Relaxed structures: Mg3ZnO4

The amount of Sb in strained Mg3ZnO4 was varied, by putting it in place of one Mg atom (site 1 of 2) in cells of 32 and 16 atoms. In each cell the atoms and the lattice normal to the strained plane relaxed.

Sb substituting for Mg (site 1 of 2) in Mg3ZnO4 (Cmmm), under -1% of biaxial strain in the (001) plane ({110} on the underlying cubic axes), 8.33% Sb, spin-polarized, relaxed in PBEsol (VASP):
{"group": "Fmmm", "cell": {"a": 6.282, "b": 11.822, "c": 16.732}, "sites": [["Mg", "4b", 0, 0, 0.5], ["Mg", "8c", 0, 0.25, 0.25], ["Mg", "32p", 0.2441, 0.1279, 0.3729], ["O", "8i", 0, 0, 0.1324], ["O", "8i", 0, 0, 0.3746], ["O", "16k", 0.25, 0.1287, 0.25], ["O", "16m", 0, 0.2474, 0.1282], ["O", "16o", 0.2168, 0.1282, 0.5], ["Sb", "4a", 0, 0, 0], ["Zn", "8h", 0, 0.2414, 0], ["Zn", "8i", 0, 0, 0.2527]]}

Sb substituting for Mg (site 1 of 2) in Mg3ZnO4 (Cmmm), under -1% of biaxial strain in the (001) plane ({110} on the underlying cubic axes), 16.7% Sb, spin-polarized, relaxed in PBEsol (VASP):
16
Lattice="-3.4107 -4.8275 0 5.1217 0.0001 3.2973 -1.711 4.8275 3.2973" pbc="T T T"
Zn -1.798 -2.524 0.013
Sb -0.164 -0.212 0.013
Mg 0.847 -2.432 1.722
Mg -2.594 -0.001 1.722
O 0.876 1.261 1.805
O -0.806 -1.121 1.946
Zn -1.706 -2.394 3.31
O 1.737 -1.215 3.31
Mg 0.049 0.089 3.31
O -1.745 1.244 3.31
O 3.338 1.25 3.31
O 0.044 3.577 3.31
O -0.806 -1.121 4.673
O 0.876 1.261 4.814
Mg 0.847 -2.432 4.898
Mg -2.594 -0.001 4.898
